Computed properties of BiAs3Al4O12 (R3m)

This crystal was derived from BiRuO3 (R3m; itself made from BiFeO3 by substitution) by replacing Ru by Al, then replacing 75% of the Bi by As in an ordered pattern.

Method
Structure relaxed by PBE in the program VASP. Also run on that structure: the hybrid PBE0@PBE (GPAW). Relaxed separately: the machine-learned potential MACE-MPA-0.

Computing times, on virtual CPUs of a shared server
Method | k-points | One run
PBE (VASP) | 4×4×4 | not given
PBE0@PBE (GPAW) | 2×2×2 | 92 s on 4 CPUs
MACE-MPA-0 | n/a | under 1 s on 1 CPU
One run is the wall time to compute the 20-atom cell from scratch, at fixed geometry with those k-points, plus any analysis of its bands, orbitals and charges, which differs between methods.

Spin-orbit coupling is left out of the properties listed below, though the crystal holds Bi.

Structure
{"space_group": "R3m (No. 160, hexagonal axes)", "abc_angstrom": [10.768, 10.768, 6.954], "angles": [90, 90, 120], "sites": [["O", "18c", 0.4254, 0.0802, 0.239], ["O", "9b", 0.1617, 0.0809, 0.2464], ["O", "9b", 0.0884, 0.1768, 0.5727], ["Al", "9b", 0.3316, 0.1658, 0.1223], ["Al", "3a", 0, 0, 0.4306], ["As", "9b", 0.0064, 0.5032, 0.0695], ["Bi", "3a", 0, 0, 0.0115]]}

Properties
Property | Method and value
Band gap (eV) | PBE gives 3.40, PBE0@PBE gives 5.77
Formation energy (eV/atom) | PBE gives −2.027, MACE-MPA-0 gives −2.159
Volume per atom (Å³) | PBE gives 11.64, MACE-MPA-0 gives 11.94
Harmonic-mean electron mass (m_e) | PBE gives 0.617
Harmonic-mean hole mass (m_e) | PBE gives 1.47

In PBE the gap is direct in this ordered cell; the valence edge is mainly O p; the conduction edge is mainly As p and Bi p.

Stability
At 0 K, MACE-MPA-0 finds it unstable against strain. Its PBE energy of mixing from BiAlO3 and AsAlO3 in the R3m structure is +12 meV/atom.